Relaxed structures: CsCdF3

In CsCdF3, one Cd atom in 8 was replaced by Cu or In. All runs used one cell of 40 atoms, in which the atoms and the lattice relaxed.

Cu substituting for Cd in CsCdF3 (Pm-3m), 1 in 8, relaxed in PBEsol (Quantum ESPRESSO):
{"group": "Pm-3m", "cell": {"a": 8.852}, "sites": [["Cd", "1b", 0.5, 0.5, 0.5], ["Cd", "3c", 0, 0.5, 0.5], ["Cd", "3d", 0, 0, 0.5], ["Cs", "8g", 0.2464, 0.2464, 0.2464], ["Cu", "1a", 0, 0, 0], ["F", "6e", 0, 0, 0.2368], ["F", "6f", 0.249, 0.5, 0.5], ["F", "12h", 0, 0.2483, 0.5]]}

In substituting for Cd in CsCdF3 (Pm-3m), 1 in 8, relaxed in PBEsol (Quantum ESPRESSO) (doubtful):
{"group": "Pm-3m", "cell": {"a": 8.951}, "sites": [["Cd", "1b", 0.5, 0.5, 0.5], ["Cd", "3c", 0, 0.5, 0.5], ["Cd", "3d", 0, 0, 0.5], ["Cs", "8g", 0.2533, 0.2533, 0.2533], ["F", "6e", 0, 0, 0.2416], ["F", "6f", 0.2507, 0.5, 0.5], ["F", "12h", 0, 0.2499, 0.5], ["In", "1a", 0, 0, 0]]}
